Relaxed structures: GeSi7

In GeSi7, one Si atom in 28 (site 6 of 7) was replaced by B, P or Ga. All runs used one cell of 32 atoms, in which the atoms and the lattice relaxed.

GeSi7 (R3m), relaxed in PBE (VASP):
{"group": "R3m", "cell": {"a": 3.892, "c": 38.059}, "sites": [["Ge", "3a", 0, 0, 0.9376], ["Si", "3a", 0, 0, 0.1246], ["Si", "3a", 0, 0, 0.1869], ["Si", "3a", 0, 0, 0.3753], ["Si", "3a", 0, 0, 0.4375], ["Si", "3a", 0, 0, 0.6261], ["Si", "3a", 0, 0, 0.6882], ["Si", "3a", 0, 0, 0.8739]]}

B substituting for Si (site 6 of 7) in GeSi7 (R3m), 1 in 28, relaxed in PBE (VASP):
{"group": "R3m", "cell": {"a": 7.695, "c": 37.833}, "sites": [["B", "3a", 0, 0, 0.3119], ["Ge", "3a", 0, 0, 0.0624], ["Ge", "9b", 0.0082, 0.5041, 0.0616], ["Si", "3a", 0, 0, 0.1259], ["Si", "3a", 0, 0, 0.3662], ["Si", "3a", 0, 0, 0.563], ["Si", "3a", 0, 0, 0.6253], ["Si", "3a", 0, 0, 0.8137], ["Si", "3a", 0, 0, 0.8772], ["Si", "9b", 0.0011, 0.5005, 0.8756], ["Si", "9b", 0.0012, 0.5006, 0.1255], ["Si", "9b", 0.002, 0.501, 0.3729], ["Si", "9b", 0.1668, 0.3336, 0.1467], ["Si", "9b", 0.1682, 0.3364, 0.8978], ["Si", "9b", 0.1689, 0.3378, 0.6444], ["Si", "9b", 0.1827, 0.3655, 0.9603]]}

P substituting for Si (site 6 of 7) in GeSi7 (R3m), 1 in 28, relaxed in PBE (VASP):
{"group": "R3m", "cell": {"a": 7.777, "c": 37.842}, "sites": [["Ge", "3a", 0, 0, 0.9373], ["Ge", "9b", 0.0003, 0.5002, 0.938], ["P", "3a", 0, 0, 0.6887], ["Si", "3a", 0, 0, 0.1238], ["Si", "3a", 0, 0, 0.1869], ["Si", "3a", 0, 0, 0.3754], ["Si", "3a", 0, 0, 0.4376], ["Si", "3a", 0, 0, 0.627], ["Si", "3a", 0, 0, 0.8736], ["Si", "9b", 0.0009, 0.5005, 0.1245], ["Si", "9b", 0.001, 0.5005, 0.626], ["Si", "9b", 0.002, 0.501, 0.4376], ["Si", "9b", 0.1668, 0.3335, 0.5203], ["Si", "9b", 0.1672, 0.3344, 0.2072], ["Si", "9b", 0.1678, 0.3357, 0.7085], ["Si", "9b", 0.1679, 0.3358, 0.0212]]}

Ga substituting for Si (site 6 of 7) in GeSi7 (R3m), 1 in 28, relaxed in PBE (VASP):
{"group": "R3m", "cell": {"a": 7.783, "c": 38.263}, "sites": [["Ga", "3a", 0, 0, 0.3122], ["Ge", "3a", 0, 0, 0.0626], ["Ge", "9b", 0.0005, 0.5002, 0.0631], ["Si", "3a", 0, 0, 0.1261], ["Si", "3a", 0, 0, 0.3743], ["Si", "3a", 0, 0, 0.5626], ["Si", "3a", 0, 0, 0.6247], ["Si", "3a", 0, 0, 0.8132], ["Si", "3a", 0, 0, 0.8745], ["Si", "9b", 0.0004, 0.5002, 0.8754], ["Si", "9b", 0.0004, 0.5002, 0.3736], ["Si", "9b", 0.0024, 0.5012, 0.5625], ["Si", "9b", 0.003, 0.5015, 0.6241], ["Si", "9b", 0.1667, 0.3334, 0.1467], ["Si", "9b", 0.1671, 0.3343, 0.4596], ["Si", "9b", 0.1675, 0.335, 0.645]]}
